Relaxed structures: CeRuSn

Films of CeRuSn with (001) faces were cut to different thicknesses. Each has the bulk's composition, and bare surfaces. The in-plane lattice was held at the bulk's, and all atoms relaxed.

The (001) surface of CeRuSn (C2/m), 4.8 Å film, relaxed in r2SCAN:
6
Lattice="4.827 0 0 -2.4135 5.9151 0 0 0 16.0352" pbc="T T F"
Sn 0 4.55 6.676
Ru 2.413 3.456 6.808
Ce 0 1.168 7.08
Ce 2.413 3.393 8.955
Ru 0 1.105 9.227
Sn 2.413 0.011 9.36

The (001) surface of CeRuSn (C2/m), 4.8 Å film, relaxed in PBEsol:
6
Lattice="4.7583 0 0 -2.3792 5.8126 0 0 0 16.0352" pbc="T T F"
Sn 0 4.487 6.674
Ru 2.379 3.346 6.786
Ce 0 1.166 7.08
Ce 2.379 3.316 8.956
Ru 0 1.135 9.249
Sn 0 5.808 9.361

The (001) surface of CeRuSn (C2/m), 9.6 Å film, relaxed in r2SCAN:
12
Lattice="4.827 0 0 -2.4135 5.9151 0 0 0 20.823" pbc="T T F"
Sn 0 4.757 6.476
Ru 2.413 3.516 6.726
Ce 0 1.32 7.242
Ce 2.413 3.552 8.871
Ru 0 1.199 9.48
Sn 0 5.823 9.464
Ru 2.413 2.008 11.343
Sn 0 3.299 11.359
Ce 2.413 5.57 11.952
Ce 2.413 1.886 13.581
Ru 2.413 5.605 14.097
Sn 0 4.364 14.347

The (001) surface of CeRuSn (C2/m), 9.6 Å film, relaxed in PBEsol:
12
Lattice="4.7583 0 0 -2.3792 5.8126 0 0 0 20.823" pbc="T T F"
Sn 0 4.668 6.508
Ru 2.379 3.384 6.742
Ce 0 1.304 7.238
Ce 2.379 3.473 8.904
Sn 0 5.711 9.435
Ru 0 1.194 9.508
Ru 2.379 1.957 11.315
Sn 0 3.252 11.388
Ce 2.379 5.49 11.919
Ce 2.379 1.847 13.585
Ru 2.379 5.58 14.081
Sn 0 4.296 14.315

The (001) surface of CeRuSn (C2/m), 19.2 Å film, relaxed in r2SCAN:
24
Lattice="4.827 0 0 -2.4135 5.9151 0 0 0 30.3987" pbc="T T F"
Sn 0 4.815 6.447
Ru 2.413 3.578 6.693
Ce 0 1.359 7.218
Ce 2.413 3.596 8.832
Ru 0 1.24 9.467
Sn 0 5.894 9.48
Ru 2.413 2.121 11.33
Sn 0 3.39 11.275
Ce 2.413 5.752 12.005
Ce 2.413 2.071 13.579
Ru 2.413 5.698 14.264
Sn 0 4.461 14.351
Sn 0 1.952 16.048
Ru 2.413 0.715 16.134
Ce 2.413 4.342 16.82
Ce 2.413 0.661 18.394
Sn 0 3.023 19.123
Ru 2.413 4.292 19.069
Sn 0 0.52 20.919
Ru 0 5.173 20.931
Ce 2.413 2.817 21.567
Ce 0 5.054 23.181
Ru 2.413 2.836 23.706
Sn 0 1.598 23.952

The (001) surface of CeRuSn (C2/m), 19.2 Å film, relaxed in PBEsol:
24
Lattice="4.7583 0 0 -2.3792 5.8126 0 0 0 30.3987" pbc="T T F"
Sn 0 4.679 6.506
Ru 2.379 3.391 6.731
Ce 0 1.308 7.232
Ce 2.379 3.478 8.887
Ru 0 1.196 9.528
Sn 0 5.751 9.459
Ru 2.379 2.033 11.334
Sn 0 3.313 11.322
Ce 2.379 5.637 11.992
Ce 2.379 2.009 13.61
Sn 0 4.368 14.321
Ru 2.379 5.604 14.292
Ru 2.379 0.698 16.107
Sn 0 1.934 16.078
Ce 2.379 4.293 16.788
Ce 2.379 0.665 18.407
Sn 0 2.989 19.077
Ru 2.379 4.269 19.065
Sn 0 0.551 20.94
Ru 0 5.106 20.871
Ce 2.379 2.824 21.511
Ce 0 4.994 23.166
Ru 2.379 2.911 23.667
Sn 0 1.623 23.893
